Computed properties of Ga4B2N4AsP (Cm)

Ga4B2N4AsP was derived from Ga2BN2P (Imm2; itself made from GaN by substitution) by replacing 50% of the P by As in an ordered pattern.

Method
Our DFT code relaxed the cell in HSE06, with our DFT code's soft PAW datasets, plane waves to 420 eV, Gaussian smearing of 0.02 eV, and energies, forces and stresses corrected to twice the k-points along each axis by r2SCAN's change. That geometry also served for RPA@r2SCAN (VASP). A copy was also relaxed with r2SCAN (our DFT code).

Computing times, on virtual CPUs of a shared AMD EPYC server
Method | k-points | One run
HSE06 (our DFT code) | 4×4×4 | 88 s on 2 CPUs
r2SCAN (our DFT code) | 6×6×5 | 1.7 min on 1 CPU
r2SCAN+rVV10 (VASP) | 6×6×5 | not given
MVS (VASP) | 6×6×5 | not given
DSH (our DFT code) | 3×3×3 | 83 s on 1 CPU
RPA@r2SCAN (VASP) | n/a | not given
One run is the wall time to compute the 12-atom cell from scratch, at fixed geometry with those k-points, plus any analysis of its bands, orbitals and charges, which differs between methods. One run of DSH (our DFT code) leaves out the run for its permittivity. Semilocal runs correct the energies, forces and stresses of HSE06 (our DFT code) for a coarse k-mesh, and a single run's time leaves them out. The RPA's time for a cell covers about twenty starts of its program, on the primitive cell and several k-meshes, which count as one run.

The formation energy's elemental references include orthorhombic P. The RPA's numerical error is about 5 meV per atom in a crystal with a clear gap and 15 in one without, or at times three times that, so it doesn't resolve smaller differences.

Properties
Band gap (eV): HSE06 gives 1.84, r2SCAN gives 1.34
Formation energy (eV/atom): HSE06 gives −0.370, r2SCAN gives −0.427, RPA@r2SCAN gives −0.420
Volume per atom (Å³): HSE06 gives 11.83, r2SCAN gives 11.88
Bulk modulus (GPa): HSE06 gives 176, r2SCAN gives 173

The machine-learned potential SevenNet-0 disagrees on the bulk modulus, giving 105 GPa.

Stability
At 0 K, PBEsol in our DFT code finds no imaginary vibration at the zone centre. In RPA@r2SCAN (VASP), at the HSE06 geometry, this crystal's energy of mixing from Ga2BN2P and Ga2BN2As in the Imm2 structure is 1.6 meV/atom.

Structure
The crystal is monoclinic, Cm (No. 8), with a = 5.716 Å, b = 9.322 Å, c = 5.716 Å, β = 111.2°. Its sites are B 2a (0.038, 0, 0.972), 2a (0.528, 0, 0.462); N 4b (0.112, 0.350, 0.388), 4b (0.112, 0.149, 0.888); As 2a (0.652, 0, 0.848); P 2a (0.156, 0, 0.344); Ga 4b (0.484, 0.321, 0.517), 4b (0.480, 0.184, 0.019).